Computed properties of Fe3Co2Ni7 (Pmm2)

The starting structure is that of Ni3Fe (Pm-3m), with 2/9 of the Ni replaced by Co in one ordered arrangement.

PBEsol: plane-wave DFT (VASP), gave the structure
MACE-MPA-0: machine-learned potential, relaxed for itself
MS2: meta-GGA DFT (GPAW), at the PBEsol geometry

Computing times, on virtual CPUs of a shared Intel Xeon server
Method | k-points | One run
PBEsol (VASP) | 10×10×3 | not given
MS2 (GPAW) | 10×10×3 | 44 min on 8 CPUs
MACE-MPA-0 | n/a | under 1 s on 1 CPU
One run is the wall time to compute the 12-atom cell from scratch, at fixed geometry with those k-points, plus any analysis of its bands, orbitals and charges, which differs between methods.

The spins were started parallel, and another order may lie lower. The k-mesh alone can make changes of about 3% in the density of states, so its trend here is hardly resolved.

Property | PBEsol | MACE-MPA-0 | MS2
Formation energy (eV/atom) | −0.065 | −0.069 | n/a
Spin moment per atom (μB) | 1.31 | n/a | 1.41
Volume per atom (Å³) | 10.58 | 11.19 | n/a
Bulk modulus (GPa) | n/a | 200 | n/a

It has no band gap in PBEsol, and the states at the Fermi level are mainly Ni d and Co d.

At 0 K, MACE-MPA-0 finds no imaginary vibration in a supercell of 48 atoms.

{"space_group": "Pmm2 (No. 25)", "abc_angstrom": [3.479, 3.491, 10.456], "angles": [90, 90, 90], "sites": [["Fe", "1a", 0, 0, 0.0024], ["Fe", "1a", 0, 0, 0.3317], ["Fe", "1a", 0, 0, 0.6665], ["Co", "1c", 0.5, 0, 0.1672], ["Co", "1d", 0.5, 0.5, 0.3322], ["Ni", "1b", 0, 0.5, 0.165], ["Ni", "1d", 0.5, 0.5, 0.9997], ["Ni", "1b", 0, 0.5, 0.5], ["Ni", "1c", 0.5, 0, 0.5002], ["Ni", "1b", 0, 0.5, 0.8339], ["Ni", "1d", 0.5, 0.5, 0.6679], ["Ni", "1c", 0.5, 0, 0.8334]]}